Relaxed structures: TiSe2

Hydrostatic pressure was applied to TiSe2. The atoms and the lattice relaxed at each pressure.

TiSe2 (P63mc), at 1 GPa, relaxed in r2SCAN+D3(BJ) (VASP):
{"group": "P6_3mc", "cell": {"a": 3.519, "c": 12.072}, "sites": [["Se", "2a", 0, 0, 0.1266], ["Se", "2b", "1/3", "2/3", 0.3741], ["Ti", "2b", "1/3", "2/3", 0.9999]]}

TiSe2 (P63mc), at 1 GPa, relaxed in rev-vdW-DF2 (VASP):
{"group": "P6_3mc", "cell": {"a": 3.497, "c": 12.056}, "sites": [["Se", "2a", 0, 0, 0.1294], ["Se", "2b", "1/3", "2/3", 0.3714], ["Ti", "2b", "1/3", "2/3", 0.9998]]}

TiSe2 (P63mc), at 2 GPa, relaxed in r2SCAN+D3(BJ) (VASP):
{"group": "P6_3mc", "cell": {"a": 3.504, "c": 11.899}, "sites": [["Se", "2a", 0, 0, 0.1286], ["Se", "2b", "1/3", "2/3", 0.3722], ["Ti", "2b", "1/3", "2/3", 0.9998]]}

TiSe2 (P63mc), at 2 GPa, relaxed in rev-vdW-DF2 (VASP):
{"group": "P6_3mc", "cell": {"a": 3.479, "c": 11.918}, "sites": [["Se", "2a", 0, 0, 0.1311], ["Se", "2b", "1/3", "2/3", 0.3698], ["Ti", "2b", "1/3", "2/3", 0.9998]]}

TiSe2 (P63mc), at 3 GPa, relaxed in r2SCAN+D3(BJ) (VASP):
{"group": "P6_3mc", "cell": {"a": 3.489, "c": 11.773}, "sites": [["Se", "2a", 0, 0, 0.1301], ["Se", "2b", "1/3", "2/3", 0.3707], ["Ti", "2b", "1/3", "2/3", 0.9998]]}

TiSe2 (P63mc), at 3 GPa, relaxed in rev-vdW-DF2 (VASP):
{"group": "P6_3mc", "cell": {"a": 3.463, "c": 11.809}, "sites": [["Se", "2a", 0, 0, 0.1325], ["Se", "2b", "1/3", "2/3", 0.3684], ["Ti", "2b", "1/3", "2/3", 0.9997]]}
